Crystal record: Hg4Se3S (Cc)

This crystal was derived from HgO (Pnma) by replacing O by S, then replacing 75% of the S by Se in an ordered pattern, then rearranging the Se and S atoms into a pattern of space group Cc.

Method
We optimised the atoms and lattice with plane-wave r2SCAN+D3(BJ) in VASP, keeping the symmetry. We then ran the hybrid HSE06+D3(BJ) (VASP) on the result. For comparison we relaxed it with rev-vdW-DF2 (VASP).

Computing times, on virtual CPUs of a shared Intel Xeon server
Method | k-points | One run
r2SCAN+D3(BJ) (VASP) | 4×4×4 | 4.1 min on 6 CPUs
rev-vdW-DF2 (VASP) | 4×4×4 | 2.2 min on 12 CPUs
r2SCAN+D4 (VASP) | 4×4×4 | 16 min on 2 CPUs
MVS (VASP) | 4×4×4 | 20 min on 2 CPUs
HSE06+D3(BJ) (VASP) | 2×2×2 | 5.4 min on 12 CPUs
HSE12 (VASP) | 2×2×2 | 5.5 min on 12 CPUs
One run is the wall time to compute the 16-atom cell from scratch, at fixed geometry with those k-points, plus any analysis of its bands, orbitals and charges, which differs between methods.

Spin-orbit coupling is left out of the properties listed below, though the crystal holds Hg. The formation energy's elemental references include the S8 molecule. Optical values are for the mean permittivity over polarisations, from direct transitions, broadened by 0.1 eV or more, and lack excitons, local fields and phonons. They have a k-mesh of their own (6×6×6), which can leave them a few per cent off. For HSE06+D3(BJ) they come from the transitions of r2SCAN+D3(BJ), all moved by the difference between the direct gaps, which can jump by a few tenths of an eV where that gap changes its k-point or its bands. The onset of absorption is not the band gap. In tests on known crystals, it was typically 23% too low in PBEsol and 8% too low in r2SCAN, but 9% too high with the hybrid HSE06.

Properties
Band gap (eV): r2SCAN+D3(BJ) gives 1.39, HSE06+D3(BJ) gives 1.93, rev-vdW-DF2 gives 0.81
Formation energy (eV/atom): r2SCAN+D3(BJ) gives −0.210, rev-vdW-DF2 gives −0.122
Volume per atom (Å³): r2SCAN+D3(BJ) gives 26.59, rev-vdW-DF2 gives 26.58
Onset of strong absorption (10 per μm), in eV: r2SCAN+D3(BJ) gives 2.36, HSE06+D3(BJ) gives 2.82, rev-vdW-DF2 gives 1.62

In r2SCAN+D3(BJ) the gap is indirect; the valence edge is mainly Se p.

Stability
At 0 K, the machine-learned potential PET-MAD-S 1.6+D3(BJ) finds no imaginary vibration at the zone centre.

Structure
The crystal is monoclinic, Cc (No. 9), with a = 8.696 Å, b = 14.917 Å, c = 7.866 Å, β = 123.5°. Its sites are Se 4a (0.447, 0.5492, 0.275), 4a (0.441, 0.0573, 0.259), 4a (0.319, 0.3027, 0.271); S 4a (0.314, 0.1974, 0.764); Hg 4a (0.116, 0.4325, 0.227), 4a (0.126, 0.0726, 0.739), 4a (0.115, 0.6845, 0.234), 4a (0.102, 0.1811, 0.232).